Relaxed structures: HfCoSi

Films of HfCoSi with (100) faces were cut to different thicknesses. Each has the bulk's composition, and bare surfaces. Indices refer to the conventional cell of the ordered crystal (P4/nmm). The in-plane lattice was held at the bulk's, and all atoms relaxed.

The (100) surface of HfCoSi (P4/nmm), 5.5 Å film, relaxed in r2SCAN:
9
Lattice="3.7053 0 0 0 6.3196 0 0 0 16.6901" pbc="T T F"
Si 0 1.327 6.426
Hf 0 4.321 6.555
Co 1.853 6.288 6.559
Hf 1.853 2.102 8.345
Si 1.853 4.945 8.345
Co 0 6.29 8.345
Hf 0 4.321 10.135
Co 1.853 6.288 10.131
Si 0 1.327 10.265

The (100) surface of HfCoSi (P4/nmm), 5.5 Å film, relaxed in PBEsol:
9
Lattice="3.6903 0 0 0 6.2926 0 0 0 16.6901" pbc="T T F"
Si 0 1.329 6.43
Hf 0 4.284 6.567
Co 1.845 6.264 6.563
Hf 1.845 2.106 8.345
Si 1.845 4.921 8.345
Co 0 6.269 8.345
Hf 0 4.284 10.123
Co 1.845 6.264 10.127
Si 0 1.329 10.26

The (100) surface of HfCoSi (P4/nmm), 5.5 Å film, relaxed in r2SCAN+rVV10:
9
Lattice="3.696 0 0 0 6.3054 0 0 0 16.6901" pbc="T T F"
Si 0 1.326 6.424
Hf 0 4.311 6.554
Co 1.848 6.273 6.56
Hf 1.848 2.097 8.345
Si 1.848 4.932 8.345
Co 0 6.278 8.345
Hf 0 4.311 10.136
Co 1.848 6.273 10.13
Si 0 1.326 10.266

The (100) surface of HfCoSi (P4/nmm), 7.4 Å film, relaxed in r2SCAN:
12
Lattice="3.7053 0 0 0 6.3196 0 0 0 18.5352" pbc="T T F"
Si 0 1.146 6.354
Hf 0 4.378 6.542
Co 1.853 6.206 6.599
Hf 1.853 2.064 8.197
Si 1.853 4.887 8.427
Co 0 6.251 8.37
Si 0 1.433 10.109
Co 1.853 0.069 10.165
Hf 0 4.256 10.338
Co 0 0.114 11.937
Hf 1.853 1.942 11.994
Si 1.853 5.173 12.181

The (100) surface of HfCoSi (P4/nmm), 7.4 Å film, relaxed in PBEsol:
12
Lattice="3.6903 0 0 0 6.2926 0 0 0 18.5352" pbc="T T F"
Si 0 1.138 6.361
Hf 0 4.325 6.569
Co 1.845 6.164 6.607
Hf 1.845 2.062 8.193
Si 1.845 4.852 8.442
Co 0 6.221 8.372
Si 0 1.441 10.093
Co 1.845 0.072 10.163
Hf 0 4.231 10.342
Co 0 0.129 11.929
Hf 1.845 1.968 11.966
Si 1.845 5.154 12.174

The (100) surface of HfCoSi (P4/nmm), 7.4 Å film, relaxed in r2SCAN+rVV10:
12
Lattice="3.696 0 0 0 6.3054 0 0 0 18.5352" pbc="T T F"
Si 0 1.149 6.355
Hf 0 4.361 6.546
Co 1.848 6.191 6.601
Hf 1.848 2.061 8.201
Si 1.848 4.875 8.428
Co 0 6.239 8.371
Si 0 1.43 10.107
Co 1.848 0.066 10.165
Hf 0 4.244 10.334
Co 0 0.114 11.935
Hf 1.848 1.945 11.989
Si 1.848 5.156 12.18

The (100) surface of HfCoSi (P4/nmm), 9.2 Å film, relaxed in r2SCAN:
15
Lattice="3.7053 0 0 0 6.3196 0 0 0 20.3803" pbc="T T F"
Si 0 1.219 6.367
Hf 0 4.437 6.521
Co 1.853 6.263 6.586
Hf 1.853 2.086 8.236
Si 1.853 4.937 8.388
Co 0 6.303 8.366
Co 1.853 0.047 10.19
Si 0 1.42 10.19
Hf 0 4.212 10.19
Si 1.853 4.937 11.992
Co 0 6.303 12.014
Hf 1.853 2.086 12.145
Co 1.853 6.263 13.794
Hf 0 4.437 13.86
Si 0 1.219 14.013

The (100) surface of HfCoSi (P4/nmm), 9.2 Å film, relaxed in PBEsol:
15
Lattice="3.6903 0 0 0 6.2926 0 0 0 20.3803" pbc="T T F"
Si 0 1.226 6.384
Hf 0 4.387 6.554
Co 1.845 6.233 6.595
Hf 1.845 2.091 8.245
Si 1.845 4.91 8.404
Co 0 6.282 8.37
Co 1.845 0.052 10.19
Si 0 1.426 10.19
Hf 0 4.189 10.19
Si 1.845 4.91 11.976
Co 0 6.282 12.01
Hf 1.845 2.091 12.136
Hf 0 4.387 13.827
Co 1.845 6.233 13.785
Si 0 1.226 13.996

The (100) surface of HfCoSi (P4/nmm), 9.2 Å film, relaxed in r2SCAN+rVV10:
15
Lattice="3.696 0 0 0 6.3054 0 0 0 20.3803" pbc="T T F"
Si 0 1.223 6.372
Hf 0 4.418 6.527
Co 1.848 6.248 6.59
Hf 1.848 2.084 8.243
Si 1.848 4.925 8.391
Co 0 6.29 8.369
Co 1.848 0.047 10.19
Si 0 1.417 10.19
Hf 0 4.202 10.19
Si 1.848 4.925 11.989
Co 0 6.29 12.012
Hf 1.848 2.084 12.138
Co 1.848 6.248 13.791
Hf 0 4.418 13.853
Si 0 1.223 14.008

The (100) surface of HfCoSi (P4/nmm), 11.1 Å film, relaxed in r2SCAN:
18
Lattice="3.7053 0 0 0 6.3196 0 0 0 22.2253" pbc="T T F"
Si 0 1.17 6.355
Hf 0 4.378 6.531
Co 1.853 6.218 6.582
Hf 1.853 2.05 8.219
Si 1.853 4.896 8.393
Co 0 6.258 8.358
Co 1.853 0.005 10.19
Si 0 1.378 10.154
Hf 0 4.203 10.226
Hf 1.853 2.116 12
Co 0 6.314 12.036
Si 1.853 4.942 12.071
Si 0 1.424 13.832
Co 1.853 0.061 13.868
Hf 0 4.269 14.006
Co 0 0.101 15.643
Hf 1.853 1.942 15.694
Si 1.853 5.15 15.87

The (100) surface of HfCoSi (P4/nmm), 11.1 Å film, relaxed in PBEsol:
18
Lattice="3.6903 0 0 0 6.2926 0 0 0 22.2253" pbc="T T F"
Si 0 1.167 6.376
Hf 0 4.322 6.567
Co 1.845 6.178 6.596
Hf 1.845 2.045 8.231
Si 1.845 4.86 8.415
Co 0 6.228 8.367
Co 1.845 0.003 10.193
Si 0 1.379 10.156
Hf 0 4.176 10.236
Hf 1.845 2.116 11.989
Co 0 6.29 12.032
Si 1.845 4.913 12.069
Si 0 1.433 13.81
Co 1.845 0.065 13.858
Hf 0 4.248 13.994
Co 0 0.114 15.629
Hf 1.845 1.971 15.658
Si 1.845 5.126 15.85

The (100) surface of HfCoSi (P4/nmm), 11.1 Å film, relaxed in r2SCAN+rVV10:
18
Lattice="3.696 0 0 0 6.3054 0 0 0 22.2253" pbc="T T F"
Si 0 1.172 6.361
Hf 0 4.358 6.54
Co 1.848 6.202 6.588
Hf 1.848 2.047 8.227
Si 1.848 4.883 8.399
Co 0 6.246 8.362
Co 1.848 0.005 10.192
Si 0 1.375 10.157
Hf 0 4.192 10.228
Hf 1.848 2.113 11.998
Co 0 6.3 12.034
Si 1.848 4.93 12.069
Si 0 1.423 13.826
Co 1.848 0.06 13.863
Hf 0 4.259 13.998
Co 0 0.103 15.637
Hf 1.848 1.947 15.685
Si 1.848 5.133 15.864
